Magnetic moments of AgTi2MnF10 (Fddd)

The starting structure is that of NaTi3F10 (Fdd2), with the Ti on one of its sites replaced by Mn, and Na replaced by Ag.

VASP relaxed the atoms and the lattice in PBE+U, with PBE PAW potentials (F, Ti_pv, Mn_pv, Ag), a 520 eV cutoff, Gaussian smearing of 0.05 eV, U = 3.9 eV on Mn d and 4×4×4 k-points along the computed cell's own vectors. r2SCAN was run once at that geometry, with no U, from the same starting spins. The spins are collinear and spin–orbit coupling is left out, so no moment has an orbital part. An atom's moment is the part within a sphere round it, so the atoms' moments needn't add up to the cell's. In a test, such moments on V to Ni lay typically 0.2 to 0.4 μB from measured ordered moments. In a test, a search of spin orders like the one below ended with antiparallel spins for three in four known antiferromagnets, and with parallel ones for seven in eight ferromagnets.

Computing times, on virtual CPUs of a shared Intel Xeon server
Method | k-points | Work | Runs | Total CPU time
PBE+U (VASP) | 4×4×4 | 1 cell of 28 atoms, relaxed | 8 | 14 h
r2SCAN (VASP) | 4×4×4 | 1 cell of 28 atoms, fixed geometry | 1 | 3.2 h
A total includes any relaxation, mostly from another method's geometry, and further runs for band edges, spin states, other properties or references, whose cells and meshes can differ.

In a metal, r2SCAN tends to overstate moments. The PBE+U formation energy is against the pure elements, each relaxed by the same method but with no U on Mn. It includes the fitted corrections of Wang et al. (2021) that the Materials Project uses: −0.462 eV for each F and −1.668 eV for each Mn. In a test on known compounds, such values lay typically 0.05 eV per atom from measured enthalpies, and over 0.18 in one case of ten. It doesn't show whether the crystal is stable against other compounds.

Net spin moment of the 28-atom cell: PBE+U gives 8.00 μB, r2SCAN gives 8.00 μB
Formation energy: PBE+U gives −3.231 eV/atom
Volume: PBE+U gives 15.34 Å³ per atom

In PBE+U the state given has antiparallel spins that don't cancel, and no gap or one of under 0.1 eV. Its spins started with sizes of 0.6 μB on Ti and 5 μB on Mn. The crystal was first relaxed from a start with parallel spins, and two other patterns of signs were then tried at that geometry. The lower lay 4 meV per atom of Mn or Ti below the first state, so it was relaxed in its turn and is the one given. The first had parallel spins, with a net moment of 12.00 μB for this cell. So small a difference leaves the true order open. The relaxation kept the symmetry of the atoms and their starting spins. Any distortions of under 0.02 Å were then averaged out. The crystal started in the space group Fdd2 and ended in Fddd. That change may belong to this one state at 0 K, and need not be seen in a sample.

The crystal is orthorhombic, Fddd (No. 70, origin choice 1), with a = 7.765 Å, b = 13.522 Å, c = 16.367 Å. These and the sites are of the conventional cell, and the computed one has 28 atoms.

Element | Site | Position | Spin moment in PBE+U (μB) | Spin moment in r2SCAN (μB)
F | 16g | 0, 0, 0.1386 | 0.01 | 0.01
F | 16f | 0, 0.2215, 0 | 0.01 | 0.01
F | 32h | 0.2015, 0.1080, 0.5030 | 0.01 | 0.01
F | 16g | 0, 0, 0.3682 | 0.02 | 0.03
Ti | 16g | 0, 0, 0.2521 | −0.45 | −0.45
Mn | 8b | 0, 0, 1/2 | 4.68 | 4.62
Ag | 8a | 0, 0, 0 | 0.00 | 0.00